Relaxed structures from a DFT study of interstitial P in SiO2 (P3221)

They can include metastable forms and reference structures, such as a clean host or a free molecule. Learned potentials proposed many of the starting structures, and made any amorphous part.

A periodic cell (O48PSi24, charge -3), relaxed in r2SCAN:
73
Lattice="-4.9196 -8.521 0 -9.8392 0 0 0 0 -10.8317" pbc="T T T"
Si -3.674 -6.106 -10.797
Si -1.332 -1.856 -10.763
O -7.294 -5.994 -10.106
O -9.7 -1.664 -10.085
O -9.661 -6.832 -9.917
O -12.151 -5.931 -9.947
O -7.181 -2.373 -9.945
O -4.712 -1.543 -9.882
O -4.786 -6.747 -9.797
O -2.249 -2.519 -9.592
Si -6.215 -6.535 -9.067
Si -8.546 -2.215 -9.102
Si -10.951 -6.51 -9.038
Si -3.673 -2.27 -8.899
O -11.432 -7.898 -8.35
O -6.719 -7.905 -8.375
O -4.239 -3.677 -8.364
O -8.892 -3.637 -8.443
O -10.67 -5.437 -7.868
O -6.061 -5.419 -7.918
O -8.364 -1.145 -7.897
O -3.501 -1.284 -7.643
Si -12.383 -8.518 -7.209
Si -9.631 -4.388 -7.193
Si -5.161 -4.322 -7.188
Si -2.585 -0.061 -7.125
O -13.351 -7.39 -6.6
O -6.05 -3.132 -6.557
O -10.526 -3.241 -6.465
O -8.497 -7.601 -6.359
O -8.605 -5.079 -6.216
O -1.437 -0.712 -6.199
O -4.179 -4.927 -6.075
O -6.542 -0.63 -6.041
Si -3.667 -6.3 -5.391
Si -10.799 -2.038 -5.433
Si -6.039 -2.021 -5.381
Si -8.211 -6.448 -5.191
O -6.601 -6.081 -5.171
O -12.035 -5.938 -4.849
O -4.566 -1.846 -4.768
O -9.439 -1.59 -4.69
O -2.071 -2.553 -4.39
O -9.57 -6.189 -4.287
O -4.498 -6.91 -4.179
O -7.06 -2.437 -4.213
O -7.665 -7.6 -3.85
Si -6.112 -6.824 -3.659
Si -11.003 -6.265 -3.659
Si -3.486 -2.314 -3.64
Si -8.471 -2.119 -3.51
O -11.4 -7.698 -2.994
O -3.945 -3.704 -2.978
O -9.195 -3.396 -2.875
O -5.882 -8.136 -2.54
O -11.111 -5.164 -2.475
O -3.34 -1.217 -2.497
O -8.235 -1.021 -2.358
P -6.704 -5.213 -2.292
Si -7.417 -8.412 -2.033
Si -12.314 -8.289 -1.799
Si -10.127 -4.102 -1.77
Si -5.024 -4.129 -1.798
O -8.535 -7.389 -1.339
O -13.248 -7.148 -1.17
O -5.58 -2.681 -1.223
O -11.034 -2.965 -1.097
O -9.283 -4.839 -0.615
O -6.466 -0.313 -0.585
O -4.054 -4.657 -0.541
O -1.984 -0.526 -0.483
Si -8.585 -6.255 -0.203
Si -5.983 -1.742 -0.01

A periodic cell (O108PSi54, charge -3), relaxed in r2SCAN:
163
Lattice="7.3794 -4.2605 -10.8317 0 8.521 -10.8317 7.3794 4.2605 10.8317" pbc="T T T"
O 8.721 5.417 -17.34
O 6.136 3.481 -16.903
Si 6.517 2.037 -15.988
O 8.148 2.366 -16.036
O 7.636 6.143 -15.028
O 7.051 0.911 -14.663
Si 8.638 1.671 -14.522
Si 11.178 6.282 -14.423
Si 6.208 6.367 -14.332
O 5.473 5.057 -13.777
O 10.779 4.901 -13.748
O 8.851 0.359 -13.409
O 11.231 7.466 -13.319
P 8.051 3.31 -13.162
O 6.374 7.419 -13.11
Si 7.32 0.104 -12.863
Si 4.604 4.353 -12.615
Si 9.699 4.413 -12.587
O 6.255 1.148 -12.135
O 3.664 5.502 -11.968
O 9.144 5.838 -11.943
O 13.07 7.976 -11.496
O 7.874 -0.566 -11.355
O 5.485 3.698 -11.44
O 10.725 3.853 -11.401
O 3.113 7.98 -11.376
O 8.173 8.171 -11.307
Si 6.225 2.298 -11.018
Si 8.552 -1.89 -10.833
Si 11.1 2.409 -10.833
Si 3.643 6.577 -10.776
Si 13.54 6.577 -10.85
Si 8.762 6.771 -10.723
O 5.123 6.785 -10.174
O 7.506 2.568 -10.059
O 5.153 1.703 -9.891
O 7.635 6.11 -9.756
O 10.071 7.086 -9.833
O 10.047 1.848 -9.737
O 12.516 6.098 -9.703
O 7.655 -2.558 -9.646
O 2.671 6.033 -9.608
Si 3.793 1.996 -9.125
Si 6.194 6.298 -9.066
Si 6.216 -2.3 -8.973
Si 8.609 2.039 -9.039
Si 1.197 6.303 -9.001
Si 11.15 6.35 -8.88
O 8.179 0.633 -8.361
O 5.747 4.91 -8.387
O 10.586 4.915 -8.385
O 8.143 9.162 -8.408
O 13.096 9.105 -8.316
O 3.166 9.191 -8.345
O 3.945 3.065 -7.914
O 6.244 7.439 -7.918
O 1.282 7.473 -7.918
O 6.32 -1.161 -7.82
O 8.742 3.126 -7.836
O 11.383 7.289 -7.603
Si 7.177 8.566 -7.257
Si 7.252 0 -7.206
Si 4.799 4.258 -7.248
Si 9.665 4.286 -7.218
Si 2.239 8.521 -7.177
Si 12.43 8.386 -7.01
O 6.304 1.139 -6.555
O 11.204 1.206 -6.612
O 3.833 5.378 -6.625
O 8.713 5.435 -6.599
O 6.279 9.745 -6.624
O 13.563 5.186 -6.369
O 11.508 9.525 -6.296
O 3.362 -0.717 -6.2
O 0.945 3.6 -6.169
O 5.73 3.65 -6.065
O 3.232 7.857 -6.099
O 8.072 7.928 -6.081
O 8.201 -0.589 -6.038
O 10.593 3.685 -6.036
Si 1.391 2.244 -5.451
Si 3.876 -1.989 -5.352
Si 8.671 -1.981 -5.359
Si 6.245 2.273 -5.407
Si 11.162 2.306 -5.424
Si 3.712 6.471 -5.413
Si 8.614 6.553 -5.436
O 5.222 6.772 -4.863
O 2.829 2.47 -4.76
O 7.713 2.517 -4.779
O 12.624 2.512 -4.8
O 10.024 6.853 -4.768
O 10.143 -1.763 -4.743
O 5.231 -1.506 -4.623
O 10.169 1.775 -4.256
O 7.633 6.021 -4.275
O 12.499 6.497 -4.277
O 5.258 10.358 -4.268
O 5.269 1.794 -4.211
O 2.892 5.882 -4.185
O 10.149 10.385 -4.24
Si 13.667 2.023 -3.655
Si 6.173 6.305 -3.655
Si 3.808 2.034 -3.556
Si 8.72 2.05 -3.605
Si 11.088 6.443 -3.624
Si 8.685 10.612 -3.621
O 13.132 0.614 -3.048
O 5.696 4.933 -2.962
O 10.662 4.994 -3.008
O 8.141 9.24 -2.969
O 3.288 0.656 -2.89
O 8.179 0.7 -2.908
O 13.782 3.051 -2.454
O 8.815 3.202 -2.48
O 6.27 7.458 -2.523
O 8.723 11.744 -2.468
O 3.894 3.141 -2.397
O 10.978 7.521 -2.416
Si 12.182 0.075 -1.864
Si 2.262 0.095 -1.767
Si 4.731 4.372 -1.791
Si 9.755 4.354 -1.843
Si 7.182 8.591 -1.839
Si 7.25 0.122 -1.715
O 1.329 1.264 -1.194
O 6.252 1.275 -1.178
O 11.267 1.251 -1.244
O 8.79 5.472 -1.194
O 3.874 5.563 -1.165
O 6.238 9.725 -1.19
O 10.669 3.719 -0.669
O 8.088 7.944 -0.664
O 5.657 3.769 -0.595
Si 11.155 2.318 -0.032
Si 6.134 2.363 0.017
Si 8.645 6.573 -0.022
O 7.624 11.043 0.613
O 12.551 2.474 0.737
O 2.652 2.576 0.66
O 7.585 2.571 0.684
O 5.16 6.841 0.729
O 10.056 6.852 0.689
O 10.063 1.787 1.035
O 5.109 1.819 1.141
O 7.616 6.005 1.086
Si 3.648 2.045 1.809
Si 8.65 2.018 1.758
Si 6.194 6.257 1.805
O 10.638 4.866 2.349
O 5.659 4.848 2.39
O 7.991 9.212 2.467
O 8.78 3.107 2.94
O 3.763 3.154 2.988
O 6.343 7.279 3.036
Si 9.771 4.225 3.545
Si 4.729 4.292 3.586
Si 7.196 8.494 3.69
O 8.877 5.352 4.252
O 5.69 3.704 4.745
Si 6.233 2.331 5.387
O 7.705 2.56 6.009
O 7.711 5.989 6.476

A periodic cell (O48PSi24, charge -3), relaxed in r2SCAN:
73
Lattice="-4.9196 -8.521 0 -9.8392 0 0 0 0 -10.8317" pbc="T T T"
Si -5.772 -1.558 -10.647
Si -8.869 -6.494 -10.543
O -4.208 -2.108 -10.353
O -9.398 -1.742 -10.313
O -7.283 -6.205 -10.135
O -12.125 -5.846 -10.148
O -4.769 -6.819 -9.872
O -1.851 -2.736 -9.633
P -9.93 -8.115 -9.502
O -6.929 -1.937 -9.518
Si -6.165 -6.63 -9.098
O -9.642 -5.579 -9.11
Si -3.357 -2.544 -9.069
Si -8.452 -2.085 -9.025
Si -11.207 -6.445 -8.858
O -4.049 -3.872 -8.463
O -6.525 -8.024 -8.353
O -8.748 -3.508 -8.41
O -12.428 -7.392 -8.151
O -6.029 -5.491 -7.945
O -3.287 -1.519 -7.815
O -8.802 -1.048 -7.816
O -11.277 -5.33 -7.607
Si -9.824 -4.512 -7.628
Si -5.075 -4.361 -7.322
Si -2.504 -0.231 -7.229
Si -12.841 -8.449 -7.075
O -10.529 -3.245 -6.671
O -5.932 -3.13 -6.712
O -8.378 -7.72 -6.451
O -8.831 -5.162 -6.449
O -6.701 -0.658 -6.262
O -4.258 -4.994 -6.099
O -1.536 -0.808 -6.075
O -13.739 -7.675 -5.964
Si -6.135 -1.999 -5.573
Si -8.461 -6.4 -5.535
Si -10.956 -2.265 -5.52
Si -3.715 -6.238 -5.255
O -12.017 -5.933 -4.91
O -4.731 -1.695 -4.835
O -7.059 -6.136 -4.748
O -2.357 -2.78 -4.566
O -9.722 -1.94 -4.534
O -9.56 -6.695 -4.382
O -7.166 -2.552 -4.45
O -4.568 -6.32 -3.893
Si -11.021 -6.462 -3.768
Si -3.639 -2.219 -3.747
Si -8.521 -2.375 -3.583
Si -6.116 -6.287 -3.435
O -11.64 -7.848 -3.237
O -8.881 -3.786 -2.894
O -4.298 -3.375 -2.848
O -3.235 -0.998 -2.79
O -6.377 -7.668 -2.667
O -10.973 -5.36 -2.599
O -6.284 -5.023 -2.453
O -8.377 -1.202 -2.487
Si -7.414 -0.018 -1.944
Si -7.47 -8.465 -1.766
Si -9.943 -4.388 -1.814
Si -5.226 -4.047 -1.677
O -10.811 -3.132 -1.268
O -8.52 -7.461 -1.155
O -13.219 -7.464 -1.136
O -6.227 -0.631 -1.104
O -4.213 -4.98 -0.83
O -6.041 -3.009 -0.798
O -9.223 -5.16 -0.656
O -1.725 -0.746 -0.614
Si -3.633 -6.272 -0.056
Si -10.868 -2.082 -0.043

A periodic cell (O108PSi54, charge -3), relaxed in r2SCAN:
163
Lattice="7.3794 -4.2605 -10.8317 0 8.521 -10.8317 7.3794 4.2605 10.8317" pbc="T T T"
O 8.584 5.207 -16.958
O 5.7 3.7 -16.889
Si 6.279 2.333 -16.275
O 7.713 2.616 -15.611
O 7.675 6.217 -14.813
Si 8.755 2.051 -14.522
Si 11.215 6.29 -14.429
Si 6.191 6.462 -14.253
O 8.198 0.669 -13.91
O 10.763 4.871 -13.796
O 5.66 5.115 -13.568
O 8.869 3.135 -13.331
O 11.348 7.368 -13.231
Si 7.225 0.029 -12.783
Si 9.782 4.28 -12.66
Si 4.734 4.399 -12.441
O 6.29 1.161 -12.11
O 8.862 5.456 -12.062
O 3.207 7.718 -11.866
O 3.78 5.406 -11.675
O 8.12 -0.623 -11.63
O 5.756 3.624 -11.441
O 10.64 3.653 -11.449
O 8.168 7.887 -11.404
O 13.189 7.963 -11.445
Si 8.671 -1.952 -10.878
Si 6.258 2.216 -10.881
Si 8.798 6.523 -10.846
Si 3.999 6.858 -10.71
O 5.53 6.309 -10.3
O 10.286 6.796 -10.259
O 7.733 2.374 -10.249
O 7.522 -2.459 -9.859
O 5.263 1.671 -9.723
O 10.205 1.731 -9.692
O 7.966 5.859 -9.626
O 12.716 6.122 -9.606
O 2.944 6.466 -9.477
Si 6.171 -2.229 -9.062
Si 3.813 1.954 -9.075
Si 8.744 1.96 -9.057
Si 6.456 5.993 -9.048
Si 11.221 6.317 -9.029
Si 1.428 6.392 -8.967
O 5.951 4.61 -8.368
O 10.696 4.934 -8.396
O 8.166 9.069 -8.363
O 13.067 9.16 -8.403
O 2.409 9.344 -8.445
O 8.222 0.617 -8.338
O 8.796 3.156 -7.971
O 6.335 -1.151 -7.875
O 3.909 3.066 -7.902
O 11.203 7.437 -7.856
O 6.493 7.04 -7.815
O 1.165 7.293 -7.639
Si 9.794 4.21 -7.264
Si 7.248 8.346 -7.255
Si 7.275 -0.031 -7.206
Si 4.882 4.179 -7.241
Si 12.146 8.579 -7.213
Si 2.072 8.548 -7.133
O 11.215 0.885 -6.73
O 3.99 5.403 -6.683
O 6.3 1.108 -6.601
O 13.781 5.494 -6.618
O 8.906 5.292 -6.466
O 6.229 9.34 -6.519
O 11.265 9.749 -6.545
O 3.315 7.922 -6.256
O 10.755 3.454 -6.226
O 0.767 3.628 -6.167
O 8.281 7.83 -6.105
O 8.132 -0.671 -6.008
O 3.332 -0.528 -6.039
O 5.717 3.582 -5.992
Si 11.223 2.014 -5.628
Si 3.835 6.564 -5.562
Si 1.345 2.278 -5.515
Si 3.806 -1.918 -5.369
Si 6.254 2.185 -5.398
Si 8.764 6.485 -5.386
Si 8.651 -1.985 -5.229
O 12.683 2.296 -4.965
O 2.825 2.57 -4.939
O 7.728 2.364 -4.791
O 5.25 6.789 -4.812
O 5.242 -1.683 -4.684
O 10.188 6.802 -4.7
O 10.116 -1.703 -4.635
O 10.227 1.669 -4.378
O 2.784 6.061 -4.427
O 5.228 1.7 -4.256
O 12.663 6.097 -4.266
O 5.25 10.344 -4.317
O 7.706 6.03 -4.246
O 10.143 10.373 -4.24
Si 8.809 1.929 -3.665
Si 3.745 2.035 -3.71
Si 13.655 1.981 -3.73
Si 8.63 10.572 -3.708
Si 6.235 6.288 -3.626
Si 11.238 6.367 -3.551
O 3.1 0.683 -3.148
O 13.177 0.647 -2.96
O 5.709 4.92 -2.966
O 8.166 9.203 -2.991
O 8.36 0.582 -2.905
O 10.755 4.976 -2.9
O 13.648 3.202 -2.665
O 3.792 3.176 -2.58
O 8.896 3.163 -2.623
O 6.308 7.442 -2.486
O 6.23 -0.856 -2.354
O 11.282 7.506 -2.416
Si 2.232 0.014 -1.955
Si 9.726 4.297 -1.861
Si 12.252 0.029 -1.791
Si 4.745 4.249 -1.831
Si 7.261 8.564 -1.82
Si 7.314 0.173 -1.71
O 3.781 5.441 -1.277
O 1.414 1.155 -1.174
O 11.285 1.165 -1.179
O 6.633 1.48 -1.166
O 8.752 5.417 -1.224
O 6.357 9.702 -1.112
O 5.577 3.614 -0.652
O 10.571 3.647 -0.653
O 8.221 7.912 -0.701
Si 3.795 6.492 -0.054
Si 11.05 2.256 -0.008
Si 8.719 6.528 -0.043
Si 6.339 10.844 0.039
Si 5.973 2.257 0.258
O 5.278 6.723 0.515
O 10.198 6.719 0.586
O 12.433 2.568 0.744
O 2.628 2.707 0.703
O 7.807 11.075 0.652
O 7.471 2.622 0.908
O 9.966 1.699 1.034
P 4.916 0.476 1.056
O 7.73 6.08 1.139
O 5.016 3.053 1.704
Si 8.579 1.975 1.836
Si 6.252 6.347 1.762
Si 3.58 1.975 1.897
O 10.645 4.841 2.399
O 8.365 9.177 2.389
O 5.764 5.143 2.621
O 6.31 7.65 2.723
O 8.893 3 3.053
Si 4.751 3.948 3.232
O 3.449 2.869 3.315
Si 7.311 8.626 3.492
Si 9.741 4.237 3.598
O 8.784 5.393 4.184
O 5.786 3.413 4.42
Si 6.212 2.134 5.245
O 7.694 2.381 5.86
O 7.777 6.049 6.535
O 8.538 3.271 8.177

A periodic cell (O48PSi24, charge -1), relaxed in r2SCAN:
73
Lattice="-4.9196 -8.521 0 -9.8392 0 0 0 0 -10.8317" pbc="T T T"
Si -1.198 -2.064 -10.774
Si -6.124 -1.998 -10.811
O -6.922 -6.305 -10.275
O -11.961 -6.08 -10.206
O -4.675 -1.799 -10.136
O -9.63 -1.68 -10.098
O -4.513 -7.171 -9.895
O -9.471 -6.744 -9.676
O -2.256 -2.655 -9.701
O -7.18 -2.342 -9.644
Si -5.966 -7.066 -9.203
Si -10.927 -6.493 -9.036
Si -3.696 -2.409 -8.991
Si -8.596 -2.074 -8.929
O -6.677 -8.433 -8.686
O -4.281 -3.787 -8.382
O -11.399 -7.86 -8.328
O -9.194 -3.369 -8.211
O -10.917 -5.313 -7.946
O -5.778 -6.314 -7.796
O -3.586 -1.356 -7.77
O -8.453 -0.926 -7.795
P -7.008 -5.147 -7.471
Si -2.634 -0.139 -7.306
Si -12.419 -8.309 -7.154
Si -10.133 -4.149 -7.162
Si -5.233 -4.026 -7.048
O -8.422 -7.431 -6.742
O -13.29 -7.07 -6.636
O -5.748 -2.545 -6.635
O -11.198 -3.107 -6.549
O -1.692 -0.595 -6.058
O -9.299 -4.74 -5.929
O -4.249 -4.67 -5.895
O -6.687 -0.31 -5.855
Si -8.373 -6.116 -5.689
Si -3.653 -6.079 -5.371
Si -1.275 -1.995 -5.381
Si -6.054 -1.694 -5.33
O -9.627 -1.846 -4.779
O -12.059 -5.865 -4.655
O -9.527 -6.769 -4.591
O -7.172 -6.024 -4.58
O -4.68 -1.532 -4.527
O -7.103 -2.462 -4.367
O -4.658 -6.769 -4.295
O -2.253 -2.458 -4.183
Si -10.847 -6.484 -3.757
Si -8.529 -2.226 -3.663
Si -6.092 -6.586 -3.568
Si -3.688 -2.25 -3.489
O -11.314 -7.896 -3.078
O -6.56 -8.011 -2.937
O -4.234 -3.653 -2.905
O -8.914 -3.562 -2.873
O -8.408 -1.018 -2.603
O -10.671 -5.44 -2.507
O -5.973 -5.527 -2.339
O -3.557 -1.234 -2.254
Si -12.309 -8.472 -1.957
Si -9.843 -4.279 -1.774
Si -2.6 -0.046 -1.761
Si -5.111 -4.325 -1.715
O -13.199 -7.265 -1.376
O -8.474 -7.4 -1.196
O -10.831 -3.189 -1.095
O -6.073 -3.209 -1.056
O -6.553 -0.645 -0.753
O -8.888 -4.885 -0.608
O -1.686 -0.67 -0.593
O -4.156 -4.926 -0.549
Si -13.387 -6.346 -0.071
Si -8.436 -6.31 -0.003

A periodic cell (O48PSi24, charge -1), relaxed in r2SCAN:
73
Lattice="-4.9196 -8.521 0 -9.8392 0 0 0 0 -10.8317" pbc="T T T"
Si -10.839 -1.98 -10.763
Si -13.514 -6.387 -10.732
O -4.511 -1.93 -10.318
O -9.368 -1.763 -10.175
O -7.114 -6.217 -10.15
O -12.046 -6.071 -10.144
O -9.6 -6.871 -9.715
O -2.038 -2.577 -9.673
O -6.95 -2.432 -9.603
O -4.638 -6.877 -9.54
Si -3.514 -2.245 -9.086
Si -11.008 -6.565 -9.008
Si -8.423 -2.245 -8.975
Si -6.09 -6.514 -8.925
O -8.972 -3.647 -8.407
O -11.554 -7.91 -8.317
O -4.032 -3.498 -8.224
O -3.441 -0.904 -8.224
O -6.023 -5.168 -8.054
O -6.523 -7.721 -7.985
O -10.841 -5.418 -7.889
O -8.532 -1.105 -7.846
Si -9.913 -4.264 -7.251
Si -12.592 -8.434 -7.186
Si -5.174 -4.082 -7.226
Si -2.713 -0.014 -7.109
O -13.508 -7.197 -6.69
O -6.222 -2.998 -6.686
O -10.885 -3.151 -6.615
O -8.625 -7.411 -6.491
O -8.946 -4.856 -6.109
O -4.413 -4.8 -5.98
O -1.838 -0.767 -5.97
O -4.452 -1.445 -5.929
O -6.926 -0.505 -5.912
Si -6.074 -1.847 -5.486
Si -8.617 -6.25 -5.369
Si -3.785 -6.178 -5.436
Si -11.029 -2.12 -5.375
O -12.183 -5.898 -4.771
O -9.577 -1.804 -4.751
O -7.168 -6.174 -4.682
O -7.085 -2.612 -4.385
O -4.7 -6.843 -4.278
P -4.484 -0.893 -4.283
O -9.718 -6.456 -4.229
O -2.068 -2.809 -4.194
Si -8.481 -2.328 -3.674
Si -6.129 -6.665 -3.56
Si -11.178 -6.341 -3.589
Si -3.404 -2.459 -3.325
O -8.98 -3.712 -2.988
O -6.547 -8.073 -2.89
O -11.656 -7.712 -2.904
O -4.068 -3.872 -2.849
O -8.391 -1.202 -2.499
O -6.05 -5.55 -2.39
O -11.08 -5.237 -2.413
O -3.082 -1.616 -1.952
Si -9.937 -4.267 -1.815
Si -7.534 -0.037 -1.799
Si -5.117 -4.404 -1.745
Si -2.453 -0.16 -1.636
O -6.066 -3.231 -1.159
O -8.453 -7.587 -1.136
O -10.709 -3.041 -1.13
O -13.442 -7.545 -1.021
O -9.037 -5.054 -0.722
O -6.498 -0.681 -0.726
O -4.263 -5.024 -0.522
O -1.447 -0.501 -0.411
Si -8.548 -6.421 -0.017
Si -6.014 -2.06 -0.038

A periodic cell (O48PSi24, charge +1), relaxed in r2SCAN:
73
Lattice="-4.9196 -8.521 0 -9.8392 0 0 0 0 -10.8317" pbc="T T T"
Si -1.232 -2.01 -10.78
O -11.933 -6.539 -10.688
O -7.055 -5.985 -10.17
O -4.687 -1.697 -10.198
O -9.627 -1.779 -10.1
O -9.528 -6.78 -9.696
O -4.554 -6.73 -9.686
O -7.145 -2.515 -9.658
O -2.254 -2.532 -9.634
Si -11.088 -6.986 -9.39
Si -6.032 -6.496 -9.033
Si -8.585 -2.266 -8.981
Si -3.695 -2.149 -9.004
O -11.324 -8.376 -8.574
O -6.534 -7.873 -8.373
O -9.054 -3.642 -8.267
O -4.291 -3.463 -8.303
P -12.099 -5.639 -7.952
O -3.562 -1.001 -7.874
O -5.966 -5.402 -7.848
O -8.522 -1.105 -7.814
Si -7.382 -0.101 -7.302
Si -7.529 -8.404 -7.209
O -10.699 -5.454 -7.206
Si -5.148 -4.199 -7.17
O -12.878 -7.045 -6.864
Si -9.818 -4.111 -6.929
O -8.436 -7.212 -6.599
O -6.128 -3.117 -6.5
O -10.875 -2.984 -6.497
O -4.213 -4.845 -5.989
O -6.651 -0.606 -5.978
O -1.702 -0.495 -6.013
O -8.815 -4.666 -5.806
Si -13.412 -6.197 -5.408
Si -8.488 -6.193 -5.336
Si -6.105 -2.002 -5.332
Si -1.151 -1.852 -5.347
O -9.499 -1.688 -4.757
O -4.62 -1.744 -4.776
O -7.027 -6.105 -4.692
O -12.043 -5.931 -4.646
O -4.606 -6.998 -4.484
O -9.581 -6.734 -4.268
O -7.071 -2.512 -4.157
O -2.141 -2.373 -4.19
Si -5.966 -6.653 -3.626
Si -8.569 -2.319 -3.592
Si -3.619 -2.185 -3.58
Si -11.007 -6.529 -3.541
O -11.591 -7.922 -2.962
O -9.143 -3.698 -2.996
O -6.492 -8.001 -2.928
O -4.103 -3.581 -2.948
O -5.788 -5.501 -2.511
O -8.529 -1.266 -2.39
O -3.611 -1.058 -2.425
O -10.926 -5.459 -2.342
Si -7.523 -8.498 -1.779
Si -10.027 -4.256 -1.762
Si -5.008 -4.274 -1.813
Si -7.635 -0.064 -1.837
O -13.676 -7.514 -1.337
O -8.404 -7.268 -1.215
O -6.003 -3.205 -1.119
O -10.968 -3.107 -1.131
O -4.042 -4.911 -0.673
O -6.699 -0.659 -0.652
O -9.063 -4.808 -0.579
O -1.765 -0.616 -0.556
Si -13.519 -6.397 -0.187
Si -8.506 -6.205 -0.004
Si -6.135 -2.033 -0.004

A periodic cell (O108PSi54, charge +1), relaxed in r2SCAN:
163
Lattice="7.3794 -4.2605 -10.8317 0 8.521 -10.8317 7.3794 4.2605 10.8317" pbc="T T T"
O 8.727 5.422 -17.404
O 6.01 3.842 -16.668
Si 6.297 2.305 -16.202
O 7.768 2.335 -15.581
O 7.669 6.055 -15.056
Si 8.77 1.81 -14.442
Si 6.222 6.306 -14.396
Si 11.088 6.259 -14.414
O 8.225 0.438 -13.797
O 5.641 4.913 -13.827
O 10.535 4.881 -13.776
O 8.815 2.917 -13.278
O 11.136 7.394 -13.27
O 6.28 7.374 -13.189
Si 9.587 4.18 -12.673
Si 7.227 -0.032 -12.611
Si 4.752 4.293 -12.628
O 8.424 5.208 -12.169
O 6.336 1.201 -12.066
O 3.806 5.431 -11.996
O 5.708 3.689 -11.472
O 8.223 7.842 -11.533
O 3.232 7.939 -11.479
O 13.054 7.855 -11.497
O 8.101 -0.602 -11.378
O 10.522 3.654 -11.445
Si 8.582 6.357 -11.046
Si 6.225 2.286 -10.869
Si 8.663 -1.991 -10.781
Si 11.095 2.269 -10.822
Si 3.756 6.556 -10.839
O 10.17 6.264 -10.71
O 7.665 2.53 -10.183
O 5.237 6.765 -10.217
O 5.215 1.74 -9.732
O 12.578 5.942 -9.739
O 7.727 6.032 -9.702
O 2.763 6.064 -9.664
O 7.668 -2.523 -9.621
O 10.1 1.75 -9.649
Si 11.02 5.786 -9.429
Si 3.773 2.006 -9.06
Si 6.243 6.261 -9.063
Si 6.213 -2.278 -8.982
Si 8.637 2.002 -9.014
Si 1.296 6.272 -9.03
O 10.764 4.396 -8.623
O 8.118 0.633 -8.361
O 5.761 4.87 -8.413
O 7.987 9.288 -8.356
O 13.094 9.114 -8.3
O 3.261 9.151 -8.339
P 10.073 7.168 -7.968
O 3.865 3.127 -7.904
O 1.341 7.414 -7.886
O 6.314 7.359 -7.878
O 6.265 -1.147 -7.829
O 8.673 3.145 -7.823
Si 9.818 4.153 -7.33
Si 4.789 4.272 -7.262
Si 7.191 0.011 -7.192
O 11.451 7.347 -7.193
Si 2.284 8.532 -7.205
Si 7.127 8.572 -7.203
O 9.259 5.734 -6.894
Si 12.372 8.677 -6.933
O 3.845 5.434 -6.672
O 6.252 1.158 -6.565
O 11.184 1.182 -6.561
O 13.659 5.529 -6.617
O 6.162 9.645 -6.504
O 11.353 9.821 -6.47
O 5.701 3.674 -6.068
O 8.137 -0.598 -6.037
O 3.236 -0.475 -6.015
O 0.691 3.704 -6.01
O 10.583 3.667 -6.018
O 3.173 7.878 -6.018
O 8.088 7.933 -6.034
Si 3.766 6.49 -5.453
Si 8.664 -1.985 -5.405
Si 1.253 2.319 -5.403
Si 6.195 2.285 -5.408
Si 11.13 2.268 -5.371
Si 8.711 6.578 -5.445
Si 3.796 -1.816 -5.336
O 10.128 -1.757 -4.777
O 7.659 2.524 -4.768
O 2.722 2.552 -4.782
O 5.239 6.749 -4.843
O 5.246 -1.581 -4.689
O 12.584 2.533 -4.742
O 10.074 6.813 -4.662
O 7.644 5.794 -4.539
O 2.846 5.879 -4.269
O 12.571 6.087 -4.289
O 5.185 1.808 -4.243
O 10.121 1.783 -4.218
O 5.192 10.297 -4.175
O 10.15 10.413 -4.226
Si 6.259 6.177 -3.733
Si 3.717 2.041 -3.615
Si 8.651 2.021 -3.596
Si 13.58 2 -3.578
Si 11.146 6.271 -3.563
Si 8.675 10.584 -3.603
O 8.119 0.634 -2.979
O 13.03 0.613 -2.967
O 3.194 0.656 -2.976
O 5.702 4.853 -3.01
O 8.234 9.165 -2.987
O 10.632 4.872 -2.947
O 6.478 7.305 -2.602
O 8.73 3.132 -2.427
O 13.635 3.091 -2.385
O 3.784 3.153 -2.446
O 11.215 7.37 -2.393
O 8.693 11.689 -2.425
Si 7.281 8.499 -1.872
Si 2.276 0.041 -1.796
Si 7.232 0.014 -1.784
Si 12.104 -0.011 -1.799
Si 4.745 4.286 -1.827
Si 9.684 4.258 -1.777
O 8.745 5.411 -1.155
O 3.827 5.454 -1.191
O 6.289 9.612 -1.237
O 11.18 1.118 -1.114
O 1.347 1.181 -1.139
O 6.34 1.153 -1.089
O 5.661 3.666 -0.653
O 8.169 7.918 -0.66
O 10.605 3.629 -0.607
Si 6.225 10.729 -0.065
Si 11.105 2.24 0.044
Si 6.217 2.316 0.025
Si 8.67 6.54 0.002
O 5.178 6.784 0.643
O 10.131 6.775 0.633
O 7.655 10.98 0.624
O 12.562 2.443 0.7
O 2.747 2.503 0.678
O 7.669 2.634 0.656
O 10.078 1.746 1.202
O 5.223 1.805 1.194
O 7.651 6.074 1.167
Si 3.76 2.018 1.839
Si 8.628 2.095 1.835
Si 6.193 6.311 1.816
O 10.618 4.903 2.44
O 5.686 4.931 2.484
O 8.173 9.151 2.463
O 3.814 3.152 2.989
O 8.755 3.18 3.017
O 6.243 7.455 2.962
Si 4.748 4.292 3.635
Si 9.675 4.351 3.628
Si 7.19 8.589 3.616
O 8.716 5.497 4.229
O 5.66 3.661 4.812
Si 6.165 2.277 5.468
O 7.649 2.502 6.059
O 7.656 6.031 6.598
